Crystal record: RbKHgSb (P-6m2)

This crystal was derived from RbKNaSb (P-6m2) by replacing Na by Hg.

Structure relaxed by r2SCAN in the program VASP. Relaxed separately: PBEsol (GPAW) and the machine-learned potential SevenNet-l3i5.

Computing times, on virtual CPUs of a shared Intel Xeon server
Method | k-points | One run
r2SCAN (VASP) | 7×7×3 | not given
r2SCAN (GPAW) | 7×7×3 | 2.7 min on 8 CPUs
PBEsol (GPAW) | 7×7×3 | 3.1 min on 2 CPUs
revTPSS (VASP) | 7×7×3 | not given
TASK (VASP) | 7×7×3 | not given
HSE06 (VASP) | 4×4×2 | not given
SevenNet-l3i5 | n/a | under 1 s on 1 CPU
One run is the wall time to compute the 8-atom cell from scratch, at fixed geometry with those k-points, plus any analysis of its bands, orbitals and charges, which differs between methods.

The density of states is a broadened average over interpolated bands, and can be 20% or more from the value at the Fermi level itself.

Method | Formation energy (eV/atom) | Volume per atom (Å³) | Bulk modulus (GPa) | Density of states at E_F (states/eV per atom)
r2SCAN | −0.363 | 38.88 | n/a | 0.52
PBEsol | −0.271 | 37.16 | n/a | 0.62
SevenNet-l3i5 | −0.374 | 39.10 | 15 | n/a

It has no band gap in r2SCAN, and the states at the Fermi level are mainly Sb p and Hg s.

At 0 K, SevenNet-l3i5 finds a vibration that is very soft or unstable.

{"space_group": "P-6m2 (No. 187)", "abc_angstrom": [5.634, 5.634, 11.316], "angles": [90, 90, 120], "sites": [["Hg", "1c", 0.3333, 0.6667, 0], ["Hg", "1d", 0.3333, 0.6667, 0.5], ["K", "2g", 0, 0, 0.1564], ["Rb", "2i", 0.6667, 0.3333, 0.3368], ["Sb", "1e", 0.6667, 0.3333, 0], ["Sb", "1b", 0, 0, 0.5]]}